Relaxed structures from a DFT study of Cd on Zn's site in ZnTe (F-43m); neutral

They can include metastable forms, forms that only their symmetry keeps from distorting, and reference structures, such as a clean host or a free molecule. Many lattices were held, and may come from another functional.

A supercell with the defect (1 Cd, 32 Te and 31 Zn atoms), relaxed in r2SCAN:
64
Lattice="0 12.228 0 -12.228 0 0 0 0 12.228" pbc="T T T"
Cd -0.002 -0.001 0.005
Zn -9.146 3.081 -0.001
Zn -3.086 3.081 0.002
Zn -6.116 6.111 0.002
Zn -0.001 6.113 0.003
Zn -9.146 9.141 0.003
Zn -3.086 9.14 0
Zn -6.116 12.226 0.003
Te -4.584 1.531 1.528
Te -7.627 4.601 1.532
Te -1.528 4.588 1.526
Te -10.697 7.645 1.528
Te -4.598 7.63 1.533
Te -7.641 10.701 1.527
Te -10.614 1.614 1.611
Te -1.611 10.618 1.61
Zn -3.087 -0.001 3.087
Zn -6.113 3.056 3.06
Zn -0.004 3.084 3.086
Zn -9.172 6.115 3.059
Zn -3.06 6.109 3.059
Zn -0.001 9.143 3.087
Zn -6.119 9.168 3.059
Zn -9.146 12.224 3.087
Te -7.627 1.537 4.598
Te -1.527 1.531 4.584
Te -10.691 4.602 4.598
Te -4.584 4.588 4.584
Te -7.64 7.644 4.584
Te -1.533 7.63 4.597
Te -10.697 10.701 4.585
Te -4.598 10.695 4.598
Zn -0.002 -0.001 6.117
Zn -9.172 3.056 6.119
Zn -3.059 3.056 6.113
Zn -6.115 6.113 6.116
Zn -0.002 6.112 6.116
Zn -9.172 9.168 6.113
Zn -3.059 9.168 6.118
Zn -6.116 12.226 6.116
Te -10.697 1.532 7.641
Te -4.598 1.537 7.626
Te -7.64 4.588 7.64
Te -1.532 4.601 7.627
Te -10.691 7.631 7.626
Te -4.583 7.645 7.641
Te -7.627 10.695 7.627
Te -1.528 10.702 7.64
Zn -9.147 -0.001 9.145
Zn 0 3.083 9.147
Zn -0.003 9.143 9.145
Zn -3.088 12.225 9.145
Zn -6.119 3.056 9.172
Zn -9.172 6.109 9.172
Zn -3.059 6.114 9.172
Zn -6.114 9.169 9.173
Te -1.609 1.613 10.614
Te -10.615 10.619 10.615
Te -7.64 1.53 10.697
Te -10.697 4.589 10.698
Te -4.598 4.601 10.691
Te -7.627 7.63 10.691
Te -1.526 7.644 10.696
Te -4.584 10.7 10.698

A supercell with the defect (1 Cd, 108 Te and 107 Zn atoms), relaxed in r2SCAN:
216
Lattice="0 18.342 0 -18.342 0 0 0 0 18.342" pbc="T T T"
Zn -12.228 0 0
Zn -6.115 0 0
Zn -15.256 3.085 -0.002
Zn -9.171 3.058 0
Zn -3.089 3.086 -0.001
Zn -12.216 6.126 -0.001
Zn -6.128 6.128 0
Zn 0 6.115 0
Zn -15.284 9.171 0
Zn -9.172 9.171 0.001
Zn -3.058 9.171 0.001
Zn -12.216 12.214 0
Zn -6.127 12.212 0.003
Zn 0 12.227 0
Zn -15.256 15.253 0
Zn -9.171 15.284 0.001
Cd -0.006 18.338 0.002
Te -10.699 1.529 1.528
Te -4.587 1.529 1.529
Te -13.736 4.606 1.533
Te -7.643 4.587 1.529
Te -1.53 4.586 1.528
Te -16.813 7.643 1.528
Te -10.694 7.648 1.532
Te -4.587 7.644 1.529
Te -13.755 10.699 1.529
Te -7.649 10.693 1.534
Te -1.528 10.7 1.529
Te -4.608 13.733 1.536
Te -16.813 13.755 1.53
Te -10.699 13.755 1.529
Te -13.757 16.812 1.529
Te -7.642 16.813 1.529
Te -16.73 1.612 1.612
Te -1.619 16.725 1.616
Zn -15.256 -0.001 3.087
Zn -9.171 0 3.058
Zn -3.091 0 3.089
Zn -12.223 3.059 3.059
Zn -6.115 3.058 3.058
Zn -0.001 3.087 3.086
Zn -15.282 6.119 3.059
Zn -9.17 6.114 3.059
Zn -3.057 6.115 3.057
Zn -12.227 9.172 3.059
Zn -6.114 9.169 3.06
Zn 0.001 9.171 3.058
Zn -15.285 12.227 3.058
Zn -9.173 12.228 3.059
Zn -3.059 12.222 3.062
Zn -12.227 15.285 3.057
Zn -6.119 15.282 3.061
Zn 0 15.255 3.088
Te -13.735 1.534 4.606
Te -7.643 1.529 4.587
Te -1.53 1.529 4.586
Te -16.808 4.606 4.606
Te -10.697 4.588 4.588
Te -4.585 4.586 4.585
Te -13.753 7.646 4.588
Te -7.642 7.642 4.587
Te -1.529 7.644 4.586
Te -16.813 10.699 4.587
Te -10.7 10.7 4.587
Te -4.588 10.696 4.589
Te -1.534 13.735 4.608
Te -13.756 13.757 4.585
Te -7.646 13.754 4.589
Te -16.813 16.813 4.587
Te -10.699 16.813 4.587
Te -4.608 16.807 4.609
Zn -12.216 -0.001 6.128
Zn -6.129 -0.001 6.13
Zn 0 0 6.115
Zn -15.283 3.059 6.119
Zn -9.169 3.059 6.114
Zn -3.057 3.057 6.115
Zn -12.227 6.115 6.115
Zn -6.113 6.114 6.114
Zn 0 6.126 6.126
Zn -15.283 9.172 6.115
Zn -9.171 9.171 6.115
Zn -3.058 9.169 6.115
Zn -12.228 12.228 6.114
Zn -6.115 12.227 6.116
Zn -0.001 12.214 6.129
Zn -15.285 15.284 6.115
Zn -9.173 15.284 6.115
Zn -3.06 15.281 6.121
Te -16.813 1.529 7.643
Te -10.694 1.533 7.648
Te -4.587 1.529 7.643
Te -13.754 4.589 7.645
Te -7.642 4.588 7.642
Te -1.529 4.587 7.643
Te -16.81 7.648 7.647
Te -10.698 7.644 7.643
Te -4.586 7.642 7.642
Te -13.754 10.7 7.642
Te -7.643 10.699 7.644
Te -1.532 10.693 7.65
Te -16.813 13.755 7.643
Te -10.699 13.755 7.642
Te -4.588 13.754 7.647
Te -13.755 16.813 7.644
Te -7.649 16.809 7.65
Te -1.528 16.814 7.643
Zn -15.284 0 9.171
Zn -9.171 0.001 9.171
Zn -3.058 0 9.171
Zn -12.227 3.059 9.172
Zn -6.114 3.06 9.169
Zn 0 3.058 9.171
Zn -15.283 6.115 9.172
Zn -9.17 6.115 9.171
Zn -3.058 6.115 9.17
Zn -12.227 9.171 9.171
Zn -6.114 9.171 9.172
Zn 0.001 9.17 9.171
Zn -15.282 12.228 9.169
Zn -9.171 12.228 9.172
Zn -3.058 12.227 9.174
Zn -12.227 15.283 9.17
Zn -6.114 15.283 9.174
Zn 0.001 15.284 9.171
Te -13.755 1.53 10.698
Te -7.649 1.534 10.692
Te -1.529 1.529 10.699
Te -16.812 4.587 10.699
Te -10.7 4.588 10.699
Te -4.588 4.589 10.696
Te -13.754 7.642 10.699
Te -7.643 7.644 10.699
Te -1.531 7.649 10.693
Te -16.808 10.693 10.692
Te -10.698 10.699 10.699
Te -4.587 10.7 10.7
Te -13.753 13.754 10.696
Te -7.642 13.755 10.7
Te -1.528 13.755 10.699
Te -16.813 16.814 10.699
Te -10.693 16.81 10.693
Te -4.587 16.814 10.699
Zn -12.214 0 12.214
Zn -6.129 0.002 12.213
Zn -0.001 0 12.227
Zn -15.284 3.058 12.228
Zn -9.173 3.059 12.228
Zn -3.059 3.06 12.223
Zn -12.228 6.114 12.228
Zn -6.114 6.116 12.227
Zn 0 6.127 12.215
Zn -15.282 9.169 12.228
Zn -9.171 9.171 12.228
Zn -3.058 9.173 12.228
Zn -18.339 12.214 12.213
Zn -12.226 12.227 12.227
Zn -6.114 12.228 12.229
Zn -15.281 15.283 12.223
Zn -9.169 15.284 12.228
Zn -3.058 15.284 12.227
Te -4.608 1.535 13.734
Te -1.534 4.608 13.735
Te -16.807 13.735 13.734
Te -13.735 16.809 13.734
Te -16.813 1.53 13.755
Te -10.698 1.529 13.755
Te -13.756 4.586 13.756
Te -7.645 4.589 13.753
Te -16.812 7.644 13.755
Te -10.699 7.642 13.755
Te -4.588 7.646 13.754
Te -13.753 10.697 13.753
Te -7.642 10.7 13.755
Te -1.528 10.699 13.754
Te -10.696 13.754 13.754
Te -4.585 13.757 13.756
Te -7.643 16.814 13.755
Te -1.53 16.813 13.755
Zn -15.256 0 15.254
Zn -9.171 0 15.284
Zn -3.09 -0.001 15.253
Zn -12.227 3.057 15.285
Zn -6.119 3.061 15.283
Zn 0.001 3.087 15.255
Zn -15.284 6.115 15.285
Zn -9.172 6.115 15.284
Zn -3.059 6.12 15.283
Zn -12.227 9.17 15.284
Zn -6.114 9.173 15.284
Zn 0 9.171 15.284
Zn -15.282 12.223 15.282
Zn -9.169 12.228 15.284
Zn -3.057 12.227 15.284
Zn -12.223 15.283 15.282
Zn -6.115 15.284 15.285
Zn -0.001 15.255 15.253
Te -1.615 1.613 16.726
Te -16.729 16.729 16.728
Te -13.755 1.529 16.811
Te -7.642 1.529 16.813
Te -16.813 4.587 16.812
Te -10.698 4.587 16.812
Te -4.607 4.608 16.808
Te -13.755 7.644 16.812
Te -7.649 7.65 16.809
Te -1.528 7.643 16.813
Te -16.813 10.7 16.813
Te -10.693 10.694 16.81
Te -4.586 10.699 16.813
Te -13.735 13.735 16.807
Te -7.642 13.755 16.814
Te -1.529 13.755 16.811
Te -10.699 16.814 16.813
Te -4.587 16.812 16.812
Zn -3.09 15.25 18.34

A supercell with the defect (1 Cd, 32 Te and 31 Zn atoms), relaxed in HSE06 with r2SCAN's correction to the forces for the k-mesh:
64
Lattice="0 12.2754 0 -12.2754 0 0 0 0 12.2754" pbc="T T T"
Cd -12.273 0.002 0.002
Zn -6.137 -0.001 0.001
Zn -9.183 3.092 0
Zn -3.095 3.093 0.004
Zn -6.14 6.135 0
Zn -0.001 6.138 0.002
Zn -9.182 9.18 0.004
Zn -3.094 9.181 0
Te -4.601 1.537 1.535
Te -7.658 4.618 1.539
Te -1.533 4.607 1.533
Te -10.738 7.674 1.535
Te -4.615 7.661 1.537
Te -7.669 10.743 1.533
Te -10.66 1.616 1.614
Te -1.609 10.666 1.61
Zn -3.095 -0.001 3.096
Zn -6.137 3.068 3.072
Zn -0.004 3.094 3.097
Zn -9.208 6.138 3.072
Zn -3.073 6.134 3.069
Zn -6.142 9.203 3.07
Zn 0 9.18 3.097
Zn -9.182 12.271 3.096
Te -7.658 1.542 4.615
Te -1.533 1.537 4.603
Te -10.734 4.618 4.616
Te -4.602 4.606 4.602
Te -7.67 7.673 4.602
Te -1.54 7.661 4.614
Te -10.739 10.743 4.603
Te -4.615 10.736 4.614
Zn -0.001 0 6.14
Zn -9.208 3.068 6.142
Zn -3.073 3.067 6.136
Zn -6.139 6.137 6.139
Zn -0.004 6.136 6.14
Zn -9.209 9.203 6.136
Zn -3.072 9.204 6.141
Zn -6.14 12.273 6.139
Te -10.738 1.537 7.671
Te -4.615 1.54 7.658
Te -7.67 4.606 7.67
Te -1.54 4.617 7.658
Te -10.735 7.661 7.658
Te -4.602 7.674 7.671
Te -7.659 10.736 7.658
Te -1.533 10.742 7.669
Zn -9.183 0 9.184
Zn -6.143 3.067 9.206
Zn 0.001 3.094 9.184
Zn -9.209 6.133 9.206
Zn -3.072 6.137 9.208
Zn -6.138 9.204 9.208
Zn -0.004 9.18 9.183
Zn -3.095 12.271 9.183
Te -7.67 1.536 10.739
Te -1.611 1.615 10.661
Te -10.739 4.606 10.74
Te -4.615 4.616 10.734
Te -7.659 7.66 10.733
Te -1.534 7.673 10.738
Te -10.661 10.664 10.662
Te -4.602 10.742 10.739

A supercell with the defect (1 Cd, 32 Te and 31 Zn atoms), relaxed in PBEsol with r2SCAN's correction to the forces for the k-mesh:
64
Lattice="0 12.1413 0 -12.1413 0 0 0 0 12.1413" pbc="T T T"
Zn -6.07 0 0.001
Cd 0 0 0.002
Zn -9.082 3.059 -0.001
Zn -3.062 3.06 0.006
Zn -6.073 6.069 0
Zn -0.001 6.071 0.001
Zn -9.081 9.079 0.006
Zn -3.062 9.079 0
Te -4.551 1.52 1.518
Te -7.573 4.568 1.522
Te -1.515 4.557 1.516
Te -10.621 7.59 1.517
Te -4.565 7.577 1.52
Te -7.585 10.627 1.515
Te -10.54 1.601 1.598
Te -1.595 10.545 1.597
Zn -6.071 3.034 3.039
Zn -9.108 6.07 3.038
Zn -3.04 6.066 3.036
Zn -6.076 9.103 3.036
Zn -3.062 0 3.064
Zn -0.006 3.061 3.064
Zn 0.001 9.078 3.065
Zn -9.081 12.136 3.063
Te -7.574 1.525 4.565
Te -1.516 1.52 4.552
Te -10.616 4.568 4.566
Te -4.551 4.555 4.551
Te -7.587 7.59 4.551
Te -1.524 7.577 4.564
Te -10.621 10.626 4.553
Te -4.565 10.618 4.563
Zn -0.001 0 6.072
Zn -9.107 3.034 6.076
Zn -3.04 3.033 6.071
Zn -6.072 6.071 6.071
Zn -0.004 6.069 6.072
Zn -9.109 9.102 6.071
Zn -3.039 9.104 6.075
Zn -6.072 12.138 6.072
Te -10.621 1.52 7.587
Te -4.565 1.524 7.574
Te -7.585 4.556 7.585
Te -1.522 4.567 7.573
Te -10.618 7.577 7.573
Te -4.552 7.59 7.587
Te -7.574 10.619 7.573
Te -1.516 10.626 7.585
Zn -9.082 0.001 9.083
Zn -6.077 3.033 9.106
Zn -12.139 3.061 9.083
Zn -9.109 6.065 9.106
Zn -3.039 6.07 9.108
Zn -6.072 9.103 9.108
Zn -0.006 9.079 9.082
Zn -3.062 12.136 9.083
Te -1.596 1.601 10.541
Te -10.541 10.545 10.541
Te -7.585 1.52 10.622
Te -10.621 4.556 10.622
Te -4.565 4.566 10.616
Te -7.575 7.576 10.616
Te -1.517 7.59 10.621
Te -4.552 10.625 10.621
